Computed properties of In6P4SbAs (Cm)

This crystal was built from Al3P2As (Imm2; itself made from AlP by substitution) by replacing 50% of the As by Sb in an ordered pattern, then replacing Al by In.

How was it computed?
We optimised the atoms and lattice with plane-wave PBEsol in VASP, keeping the symmetry. We then ran mBJ (VASP) on the result. For comparison we relaxed it with the machine-learned potential MACE-MPA-0+D3(BJ).

Computing times, on virtual CPUs of a shared server
Method | k-points | One run
PBEsol (VASP) | 4×4×4 | 5.5 min on 1 CPU
mBJ (VASP) | 4×4×4 | 2 min on 8 CPUs
MACE-MPA-0+D3(BJ) | n/a | under 1 s on 1 CPU
One run is the wall time to compute the 12-atom cell from scratch, at fixed geometry with those k-points, plus any analysis of its bands, orbitals and charges, which differs between methods.

The formation energy's elemental references include orthorhombic P.

Where are the atoms?
The crystal is monoclinic (Cm). Its primitive cell in POSCAR format:
In6P4SbAs
1.0
-6.0166 -4.2505 0
6.0188 -4.2537 0
-3.0094 2.1269 6.3854
In P Sb As
6 4 1 1
Direct
0.5067 0.8122 0.641
0.0032 0.3268 0.6593
0.5 0.5209 0
0.9794 0.0018 0
0.0032 0.6675 0.3407
0.5067 0.1713 0.359
0.3739 0.7919 0.3331
0.8747 0.2949 0.3393
0.3739 0.4588 0.6669
0.8747 0.9556 0.6607
0.377 0.1237 0
0.8768 0.6245 0

What does the calculation predict?
Band gap (eV): PBEsol gives 0.02, mBJ gives 0.93
Formation energy (eV/atom): PBEsol gives −0.162, MACE-MPA-0+D3(BJ) gives −0.151
Volume per atom (Å³): PBEsol gives 27.23, MACE-MPA-0+D3(BJ) gives 27.51
Bulk modulus (GPa): MACE-MPA-0+D3(BJ) gives 65

The PBEsol gap is so narrow that the bands may be crossed or inverted.

What is known of its stability?
At 0 K, MACE-MPA-0+D3(BJ) finds no imaginary vibration at the zone centre.